Relaxed structures: VTiTaO6

In VTiTaO6, every Ti atom was replaced by Mo or Ru. Each began in the structure of VTiTaO6, and the atoms and the lattice relaxed within its symmetry.

VMoTaO6 (P42nm), spin-polarized, not the ground state, relaxed in PBEsol:
{"group": "P4_2nm", "cell": {"a": 4.682, "c": 8.993}, "sites": [["Mo", "2a", 0, 0, 0.0042], ["O", "4c", 0.1984, 0.1984, 0.835], ["O", "4c", 0.1985, 0.1985, 0.5034], ["O", "4c", 0.2052, 0.2052, 0.173], ["Ta", "2a", 0, 0, 0.3337], ["V", "2a", 0, 0, 0.6662]]}

VRuTaO6 (P42nm), spin-polarized, relaxed in PBEsol:
{"group": "P4_2nm", "cell": {"a": 4.686, "c": 8.63}, "sites": [["O", "4c", 0.1987, 0.1987, 0.514], ["O", "4c", 0.2, 0.2, 0.8336], ["O", "4c", 0.2181, 0.2181, 0.1735], ["Ru", "2a", 0, 0, 0.0076], ["Ta", "2a", 0, 0, 0.3194], ["V", "2a", 0, 0, 0.6577]]}
